Relaxed structures: BaSrHf2O6

Shear strain was applied to BaSrHf2O6 between [001] and [110]. The strain is the decrease of the right angle between them, in hundredths of a radian. Only the atoms relaxed in the strained cells.

BaSrHf2O6 (P4/mmm), +2.25% shear strain between [001] and [110], relaxed in r2SCAN (VASP):
{"group": "C2/m", "cell": {"a": 5.847, "b": 5.847, "c": 8.269, "beta": 91.29}, "sites": [["Ba", "2d", 0, 0.5, 0.5], ["Hf", "4i", 0.0008, 0, 0.7533], ["O", "2a", 0, 0, 0], ["O", "2c", 0, 0, 0.5], ["O", "8j", 0.2485, 0.2508, 0.2436], ["Sr", "2b", 0, 0.5, 0]]}

BaSrHf2O6 (P4/mmm), +2.25% shear strain between [001] and [110], relaxed in PBE (VASP):
{"group": "C2/m", "cell": {"a": 5.891, "b": 5.891, "c": 8.331, "beta": 91.29}, "sites": [["Ba", "2d", 0, 0.5, 0.5], ["Hf", "4i", 0.001, 0, 0.7531], ["O", "2a", 0, 0, 0], ["O", "2c", 0, 0, 0.5], ["O", "8j", 0.248, 0.251, 0.2441], ["Sr", "2b", 0, 0.5, 0]]}

BaSrHf2O6 (P4/mmm), +4.5% shear strain between [001] and [110], relaxed in r2SCAN (VASP):
{"group": "C2/m", "cell": {"a": 5.848, "b": 5.847, "c": 8.271, "beta": 92.58}, "sites": [["Ba", "2d", 0, 0.5, 0.5], ["Hf", "4i", 0.0017, 0, 0.7533], ["O", "2a", 0, 0, 0], ["O", "2c", 0, 0, 0.5], ["O", "8j", 0.2469, 0.2516, 0.2437], ["Sr", "2b", 0, 0.5, 0]]}

BaSrHf2O6 (P4/mmm), +4.5% shear strain between [001] and [110], relaxed in PBE (VASP):
{"group": "C2/m", "cell": {"a": 5.893, "b": 5.891, "c": 8.333, "beta": 92.58}, "sites": [["Ba", "2d", 0, 0.5, 0.5], ["Hf", "4i", 0.0019, 0, 0.7531], ["O", "2a", 0, 0, 0], ["O", "2c", 0, 0, 0.5], ["O", "8j", 0.2465, 0.2517, 0.2441], ["Sr", "2b", 0, 0.5, 0]]}

BaSrHf2O6 (P4/mmm), +6.75% shear strain between [001] and [110], relaxed in r2SCAN (VASP):
{"group": "C2/m", "cell": {"a": 5.85, "b": 5.847, "c": 8.273, "beta": 93.87}, "sites": [["Ba", "2d", 0, 0.5, 0.5], ["Hf", "4i", 0.0025, 0, 0.7533], ["O", "2a", 0, 0, 0], ["O", "2c", 0, 0, 0.5], ["O", "8j", 0.2454, 0.2524, 0.2438], ["Sr", "2b", 0, 0.5, 0]]}

BaSrHf2O6 (P4/mmm), +6.75% shear strain between [001] and [110], relaxed in PBE (VASP):
{"group": "C2/m", "cell": {"a": 5.894, "b": 5.891, "c": 8.336, "beta": 93.87}, "sites": [["Ba", "2d", 0, 0.5, 0.5], ["Hf", "4i", 0.0028, 0, 0.7531], ["O", "2a", 0, 0, 0], ["O", "2c", 0, 0, 0.5], ["O", "8j", 0.245, 0.2525, 0.2442], ["Sr", "2b", 0, 0.5, 0]]}
